Relaxed structures: HfTiTa2Nb2C6

In HfTiTa2Nb2C6, one Hf atom in 4 was replaced by Mo or W. All runs used one cell of 48 atoms, in which the atoms and the lattice relaxed.

HfTiTa2Nb2C6 (P3m1), relaxed in PBEsol:
{"group": "P3m1", "cell": {"a": 3.147, "c": 15.392}, "sites": [["C", "1a", 0, 0, 0.2547], ["C", "1a", 0, 0, 0.7454], ["C", "1b", "1/3", "2/3", 0.0775], ["C", "1b", "1/3", "2/3", 0.5867], ["C", "1c", "2/3", "1/3", 0.4226], ["C", "1c", "2/3", "1/3", 0.9128], ["Hf", "1c", "2/3", "1/3", 0.1671], ["Nb", "1b", "1/3", "2/3", 0.3382], ["Nb", "1b", "1/3", "2/3", 0.8288], ["Ta", "1a", 0, 0, 0.5044], ["Ta", "1a", 0, 0, 0.9946], ["Ti", "1c", "2/3", "1/3", 0.6674]]}

Mo substituting for Hf in HfTiTa2Nb2C6 (P3m1), 1 in 4, relaxed in PBEsol:
{"group": "P3m1", "cell": {"a": 6.279, "c": 15.343}, "sites": [["C", "1a", 0, 0, 0.0863], ["C", "1a", 0, 0, 0.5784], ["C", "1b", "1/3", "2/3", 0.4137], ["C", "1b", "1/3", "2/3", 0.9216], ["C", "1c", "2/3", "1/3", 0.2542], ["C", "1c", "2/3", "1/3", 0.7462], ["C", "3d", 0.0008, 0.5004, 0.5789], ["C", "3d", 0.1648, 0.3296, 0.7471], ["C", "3d", 0.1666, 0.3332, 0.2542], ["C", "3d", 0.3294, 0.1647, 0.9206], ["C", "3d", 0.3333, 0.1666, 0.4137], ["C", "3d", 0.5004, 0.0007, 0.086], ["Hf", "3d", 0.5003, 0.0005, 0.8333], ["Mo", "1a", 0, 0, 0.831], ["Nb", "1b", "1/3", "2/3", 0.1705], ["Nb", "1b", "1/3", "2/3", 0.6646], ["Nb", "3d", 0.3311, 0.1656, 0.6635], ["Nb", "3d", 0.3323, 0.1662, 0.1708], ["Ta", "1c", "2/3", "1/3", 0.0035], ["Ta", "1c", "2/3", "1/3", 0.4957], ["Ta", "3d", 0.1656, 0.3313, 0.0035], ["Ta", "3d", 0.1663, 0.3327, 0.4961], ["Ti", "1a", 0, 0, 0.333], ["Ti", "3d", 0.0001, 0.5, 0.3327]]}

W substituting for Hf in HfTiTa2Nb2C6 (P3m1), 1 in 4, relaxed in PBEsol:
{"group": "P3m1", "cell": {"a": 6.278, "c": 15.339}, "sites": [["C", "1a", 0, 0, 0.0863], ["C", "1a", 0, 0, 0.5784], ["C", "1b", "1/3", "2/3", 0.4136], ["C", "1b", "1/3", "2/3", 0.9217], ["C", "1c", "2/3", "1/3", 0.2542], ["C", "1c", "2/3", "1/3", 0.7461], ["C", "3d", 0.0009, 0.5004, 0.5789], ["C", "3d", 0.1635, 0.327, 0.7479], ["C", "3d", 0.1666, 0.3332, 0.2542], ["C", "3d", 0.3272, 0.1636, 0.9199], ["C", "3d", 0.3333, 0.1667, 0.4137], ["C", "3d", 0.5005, 0.001, 0.0859], ["Hf", "3d", 0.5002, 0.0005, 0.8333], ["Nb", "1b", "1/3", "2/3", 0.1706], ["Nb", "1b", "1/3", "2/3", 0.6649], ["Nb", "3d", 0.332, 0.166, 0.6631], ["Nb", "3d", 0.3326, 0.1663, 0.1707], ["Ta", "1c", "2/3", "1/3", 0.0031], ["Ta", "1c", "2/3", "1/3", 0.4957], ["Ta", "3d", 0.166, 0.332, 0.0039], ["Ta", "3d", 0.1665, 0.3329, 0.4962], ["Ti", "1a", 0, 0, 0.333], ["Ti", "3d", 0.0001, 0.5, 0.3327], ["W", "1a", 0, 0, 0.8314]]}
